Relaxed structures: TiGeCSi

Films of TiGeCSi with (11-20) faces were cut to different thicknesses. Each has the bulk's composition, and bare surfaces. Indices refer to the conventional cell of the ordered crystal (P3m1). The in-plane lattice was held at the bulk's, and all atoms relaxed.

The (11-20) surface of TiGeCSi (P3m1), 3.6 Å film, relaxed in PBEsol (Quantum ESPRESSO):
8
Lattice="5.5207 0 0 0 6.2807 0 0 0 14.8131" pbc="T T F"
Ge 2.174 0.787 5.861
Ti 4.915 0.786 6.279
Si 3.137 2.355 7.409
C 4.956 2.354 7.41
Si 3.137 5.495 7.405
C 4.956 5.494 7.403
Ti 4.915 3.926 8.534
Ge 2.174 3.927 8.953

The (11-20) surface of TiGeCSi (P3m1), 5.4 Å film, relaxed in PBEsol (Quantum ESPRESSO):
12
Lattice="5.5207 0 0 0 6.2807 0 0 0 16.6263" pbc="T T F"
Ge 2.336 1.289 5.995
Ti 5.044 0.946 6.585
Si 3.115 5.4 6.66
C 4.921 5.313 6.756
Si 3.047 1.782 8.313
C 4.933 1.929 8.313
Ge 1.93 3.985 8.313
Ti 4.807 4.094 8.313
C 4.921 5.313 9.87
Ti 5.044 0.946 10.042
Si 3.115 5.4 9.967
Ge 2.336 1.289 10.631

The (11-20) surface of TiGeCSi (P3m1), 7.3 Å film, relaxed in PBEsol (Quantum ESPRESSO):
16
Lattice="5.5207 0 0 0 6.2807 0 0 0 18.4394" pbc="T T F"
Ge 2.491 0.792 5.629
Ti 5.143 0.789 6.517
Si 3.076 2.115 7.584
Si 3.084 5.722 7.56
C 4.922 2.212 7.802
C 4.925 5.636 7.794
Ge 1.931 3.93 8.746
Ti 4.792 3.928 8.978
Ti 4.792 0.788 9.462
Ge 1.931 0.789 9.693
C 4.925 2.496 10.646
C 4.922 5.352 10.637
Si 3.084 2.581 10.879
Si 3.076 5.255 10.855
Ti 5.143 3.929 11.922
Ge 2.491 3.932 12.81
